Relaxed structures: ZnVO3

Films of ZnVO3 with (001) faces were cut to different thicknesses. Each has the bulk's composition, and bare surfaces. Indices refer to the conventional cell of the ordered crystal (P-1). The in-plane lattice was held at the bulk's, and all atoms relaxed.

ZnVO3 (P-1), spin-polarized, relaxed in PBEsol:
{"group": "P-1", "cell": {"a": 5.357, "b": 5.46, "c": 5.705, "alpha": 66.73, "beta": 66.2, "gamma": 69.82}, "sites": [["O", "2i", 0.051, 0.776, 0.9526], ["O", "2i", 0.1922, 0.6584, 0.3984], ["O", "2i", 0.4028, 0.1504, 0.1378], ["V", "2i", 0.2421, 0.9115, 0.0986], ["Zn", "2i", 0.0692, 0.4182, 0.2467]]}

ZnVO3 (P-1), spin-polarized, relaxed in r2SCAN:
{"group": "P-1", "cell": {"a": 5.361, "b": 5.474, "c": 5.732, "alpha": 66.38, "beta": 65.87, "gamma": 68.67}, "sites": [["O", "2i", 0.0501, 0.7731, 0.955], ["O", "2i", 0.1959, 0.6548, 0.3965], ["O", "2i", 0.4051, 0.1393, 0.1526], ["V", "2i", 0.2446, 0.9097, 0.1002], ["Zn", "2i", 0.0659, 0.4159, 0.2481]]}

The (001) surface of ZnVO3 (P-1), 5.0 Å film, spin-polarized, relaxed in HSE06:
10
Lattice="5.5067 -0.0352 0 -1.8971 5.0136 0 0 0 16.9716" pbc="T T F"
O 1.228 4.947 6.689
Zn 2.907 4.291 7.428
O 0.528 0.766 7.58
V 0.221 4.778 7.997
O -0.911 3.264 8.092
O 1.686 3.506 8.88
V 0.554 1.992 8.975
O 2.144 0.99 9.391
Zn 3.375 2.444 9.543
O -0.453 1.823 10.283

The (001) surface of ZnVO3 (P-1), 5.0 Å film, spin-polarized, relaxed in PBEsol:
10
Lattice="5.4599 0.0003 0 -1.8483 5.0281 0 0 0 16.9716" pbc="T T F"
O 1.273 4.954 6.7
Zn 2.922 4.316 7.423
O 0.534 0.754 7.597
O -0.887 3.271 8.032
V 0.256 4.777 8.027
V 0.556 2.035 8.944
O 1.7 3.54 8.94
O 2.127 1.029 9.374
Zn 3.35 2.495 9.548
O -0.46 1.857 10.272

The (001) surface of ZnVO3 (P-1), 5.0 Å film, spin-polarized, relaxed in r2SCAN:
10
Lattice="5.4746 -0.0524 0 -1.9018 5.012 0 0 0 16.9716" pbc="T T F"
O 1.243 4.94 6.689
Zn 2.893 4.259 7.422
O 0.537 0.777 7.553
V 0.216 4.777 8
O -0.929 3.262 8.069
O 1.678 3.495 8.903
V 0.533 1.98 8.971
O 2.114 0.968 9.419
Zn 3.33 2.446 9.55
O -0.494 1.817 10.283

The (001) surface of ZnVO3 (P-1), 10.0 Å film, spin-polarized, relaxed in HSE06:
20
Lattice="5.5067 -0.0352 0 -1.8971 5.0136 0 0 0 21.9551" pbc="T T F"
O 1.181 4.982 6.614
Zn 2.87 4.404 7.455
O 0.485 0.889 7.566
V 0.205 4.905 7.95
O -0.959 3.398 8.219
O 1.576 3.69 8.847
V 0.575 2.131 8.933
O 2.23 1.238 9.223
Zn 3.364 2.714 9.75
O -0.284 1.804 10.356
O 3.344 3.338 11.6
Zn -0.305 2.427 12.205
O 0.829 3.903 12.732
V 2.484 3.011 13.022
O 1.483 1.451 13.108
O 4.018 1.743 13.736
V 2.854 0.236 14.005
O 2.574 4.253 14.389
Zn 0.19 0.737 14.5
O 1.879 0.159 15.341

The (001) surface of ZnVO3 (P-1), 10.0 Å film, spin-polarized, relaxed in PBEsol:
20
Lattice="5.4599 0.0003 0 -1.8483 5.0281 0 0 0 21.9551" pbc="T T F"
O 1.212 4.935 6.632
Zn 2.859 4.434 7.516
O 0.479 0.871 7.604
V 0.228 4.921 7.991
O -0.963 3.426 8.234
V 0.558 2.182 8.92
O 1.546 3.76 8.969
O 2.246 1.325 9.15
Zn 3.339 2.769 9.801
O -0.317 1.765 10.342
O 3.385 3.424 11.613
Zn -0.271 2.419 12.154
O 0.822 3.864 12.805
O 1.522 1.429 12.986
V 2.509 3.007 13.035
O 4.031 1.763 13.721
V 2.839 0.267 13.964
Zn 0.209 0.755 14.439
O 2.589 4.318 14.351
O 1.855 0.253 15.323

The (001) surface of ZnVO3 (P-1), 10.0 Å film, spin-polarized, relaxed in r2SCAN:
20
Lattice="5.4746 -0.0524 0 -1.9018 5.012 0 0 0 21.9551" pbc="T T F"
O 1.2 4.945 6.627
Zn 2.856 4.363 7.48
O 0.5 0.879 7.559
V 0.206 4.891 7.969
O -0.976 3.386 8.225
V 0.555 2.112 8.947
O 1.559 3.683 8.907
O 2.221 1.227 9.246
Zn 3.327 2.718 9.778
O -0.336 1.744 10.36
O 3.361 3.38 11.596
Zn -0.302 2.406 12.177
O 0.804 3.897 12.709
O 1.466 1.441 13.048
V 2.471 3.012 13.008
O 4.002 1.738 13.73
V 2.819 0.233 13.986
O 2.525 4.245 14.396
Zn 0.17 0.761 14.475
O 1.825 0.178 15.328

The (001) surface of ZnVO3 (P-1), 15.0 Å film, spin-polarized, relaxed in HSE06:
30
Lattice="5.5067 -0.0352 0 -1.8971 5.0136 0 0 0 26.9386" pbc="T T F"
O 1.165 4.989 6.596
Zn 2.857 4.4 7.436
O 0.468 0.88 7.574
V 0.194 4.899 7.935
O -0.961 3.385 8.197
O 1.568 3.684 8.816
V 0.573 2.13 8.934
O 2.226 1.229 9.213
Zn 3.37 2.699 9.721
O -0.266 1.853 10.382
O 3.287 3.387 11.529
Zn -0.303 2.518 12.219
O 0.802 4.05 12.695
V 2.472 3.145 12.987
O 1.417 1.605 13.26
O 3.927 1.908 13.679
V 2.872 0.368 13.952
O 2.645 4.477 14.243
Zn 0.14 1.03 14.719
O 2.057 0.126 15.409
O 0.103 1.695 16.557
Zn 1.974 0.814 17.217
O 3.118 2.284 17.725
V 4.771 1.383 18.005
O 1.878 4.842 18.122
O 0.798 0.163 18.742
V 3.252 3.627 19.004
O -0.631 2.668 19.365
Zn 0.59 4.126 19.503
O 2.282 3.537 20.343

The (001) surface of ZnVO3 (P-1), 15.0 Å film, spin-polarized, relaxed in PBEsol:
30
Lattice="5.4599 0.0003 0 -1.8483 5.0281 0 0 0 26.9386" pbc="T T F"
O 1.208 4.907 6.637
Zn 2.855 4.38 7.522
O 0.469 0.811 7.647
V 0.23 4.865 7.998
O -0.948 3.356 8.227
V 0.567 2.125 8.96
O 1.551 3.7 8.953
O 2.249 1.259 9.177
Zn 3.365 2.695 9.779
O -0.281 1.78 10.42
O 3.33 3.442 11.543
Zn -0.28 2.507 12.217
O 0.804 4.035 12.746
V 2.488 3.168 13.006
O 1.415 1.616 13.22
O 3.906 1.95 13.719
V 2.834 0.398 13.933
O 2.669 4.56 14.192
Zn 0.142 1.059 14.721
O 1.992 0.124 15.395
O 0.142 1.785 16.519
Zn 1.956 0.871 17.159
O 3.073 2.307 17.762
V 4.755 1.441 17.978
O 1.923 4.894 17.986
O 0.81 0.21 18.712
V 3.244 3.729 18.941
O -0.607 2.755 19.292
Zn 0.618 4.214 19.416
O 2.266 3.688 20.301

The (001) surface of ZnVO3 (P-1), 15.0 Å film, spin-polarized, relaxed in r2SCAN:
30
Lattice="5.4746 -0.0524 0 -1.9018 5.012 0 0 0 26.9386" pbc="T T F"
O 1.206 4.943 6.624
Zn 2.864 4.345 7.474
O 0.503 0.858 7.583
V 0.217 4.87 7.968
O -0.957 3.358 8.215
O 1.576 3.66 8.887
V 0.575 2.096 8.967
O 2.238 1.198 9.257
Zn 3.356 2.685 9.757
O -0.293 1.786 10.409
O 3.317 3.407 11.539
Zn -0.298 2.492 12.219
O 0.79 4.038 12.676
V 2.464 3.139 12.988
O 1.394 1.592 13.234
O 3.908 1.899 13.704
V 2.837 0.352 13.951
O 2.61 4.465 14.262
Zn 0.125 1.051 14.72
O 1.984 0.084 15.4
O 0.12 1.757 16.529
Zn 1.945 0.806 17.181
O 3.064 2.292 17.682
V 4.727 1.395 17.972
O 1.824 4.842 18.052
O 0.784 0.185 18.723
V 3.183 3.633 18.971
O -0.676 2.685 19.355
Zn 0.536 4.157 19.465
O 2.194 3.56 20.315

The (001) surface of ZnVO3 (P-1), 19.9 Å film, spin-polarized, relaxed in HSE06:
40
Lattice="5.5067 -0.0352 0 -1.8971 5.0136 0 0 0 31.9221" pbc="T T F"
O 3.073 -0.002 6.58
Zn 2.868 4.425 7.42
O 0.479 0.905 7.555
V 0.204 4.923 7.918
O -0.952 3.41 8.182
O 1.578 3.708 8.801
V 0.583 2.154 8.916
O 2.235 1.253 9.197
Zn 3.378 2.724 9.708
O -0.261 1.871 10.361
O 3.281 3.397 11.522
Zn -0.301 2.509 12.205
O 0.794 4.033 12.716
V 2.472 3.134 12.979
O 1.426 1.585 13.238
O 3.929 1.892 13.65
V 2.879 0.361 13.96
O 2.648 4.459 14.247
Zn 0.151 1.012 14.691
O 2.079 0.177 15.437
O 0.043 1.742 16.485
Zn 1.971 0.908 17.232
O 3.083 2.439 17.676
V 4.75 1.523 17.962
O 3.7 -0.008 18.272
O 0.696 0.335 18.684
V 3.259 3.764 18.943
O -0.57 2.9 19.206
Zn 0.525 4.424 19.717
O 2.451 3.501 20.4
O 2.383 0.048 21.561
Zn 2.353 4.173 22.214
O -0.113 0.666 22.725
V -0.358 4.779 23.006
O 4.153 3.19 23.121
O 1.177 3.523 23.74
V 0.02 2.01 24.004
O 1.642 1.014 24.367
Zn 2.863 2.473 24.503
O 4.555 1.886 25.342

The (001) surface of ZnVO3 (P-1), 19.9 Å film, spin-polarized, relaxed in PBEsol:
40
Lattice="5.4599 0.0003 0 -1.8483 5.0281 0 0 0 31.9221" pbc="T T F"
O 1.202 4.93 6.633
Zn 2.851 4.407 7.516
O 0.465 0.838 7.639
V 0.224 4.889 7.994
O -0.957 3.383 8.225
O 1.548 3.724 8.947
V 0.563 2.151 8.953
O 2.243 1.281 9.174
Zn 3.359 2.719 9.777
O -0.285 1.802 10.412
O 3.311 3.446 11.548
Zn -0.284 2.493 12.218
O 0.791 3.999 12.799
V 2.486 3.142 13.012
O 1.43 1.575 13.215
O 3.911 1.922 13.699
V 2.847 0.378 13.966
O 2.679 4.529 14.206
Zn 0.167 1.019 14.697
O 2.039 0.168 15.459
O 0.078 1.775 16.464
Zn 1.949 0.924 17.225
O 3.05 2.442 17.716
V 4.73 1.565 17.956
O 3.666 0.021 18.223
O 0.686 0.368 18.707
V 3.242 3.83 18.91
O -0.523 2.972 19.123
Zn 0.553 4.479 19.705
O 2.417 3.526 20.374
O 2.402 0.142 21.51
Zn 2.369 4.252 22.145
O -0.127 0.663 22.748
O 4.181 3.247 22.975
V -0.294 4.821 22.969
O 1.225 3.589 23.697
V 0.044 2.082 23.928
O 1.651 1.106 24.283
Zn 2.877 2.565 24.406
O 4.526 2.042 25.289

The (001) surface of ZnVO3 (P-1), 19.9 Å film, spin-polarized, relaxed in r2SCAN:
40
Lattice="5.4746 -0.0524 0 -1.9018 5.012 0 0 0 31.9221" pbc="T T F"
O 1.226 4.97 6.614
Zn 2.884 4.372 7.465
O 0.523 0.885 7.572
V 0.236 4.897 7.958
O -0.939 3.385 8.207
O 1.594 3.686 8.876
V 0.594 2.121 8.957
O 2.256 1.225 9.247
Zn 3.374 2.712 9.749
O -0.276 1.81 10.398
O 3.319 3.421 11.534
Zn -0.286 2.492 12.213
O 0.793 4.027 12.708
V 2.477 3.134 12.985
O 1.417 1.577 13.225
O 3.923 1.895 13.683
V 2.861 0.354 13.968
O 2.633 4.459 14.262
Zn 0.156 1.038 14.7
O 2.034 0.138 15.443
O 0.07 1.771 16.479
Zn 1.947 0.871 17.223
O 3.044 2.41 17.66
V 4.717 1.503 17.954
O 1.753 4.974 18.239
O 0.686 0.332 18.697
V 3.2 3.735 18.937
O -0.591 2.894 19.214
Zn 0.487 4.43 19.709
O 2.357 3.448 20.388
O 2.379 0.099 21.524
Zn 2.302 4.158 22.173
O -0.153 0.685 22.675
O 4.082 3.183 23.046
V -0.392 4.8 22.965
O 1.141 3.537 23.715
V -0.034 2.025 23.964
O 1.581 1.025 24.35
Zn 2.792 2.497 24.457
O 4.45 1.9 25.308
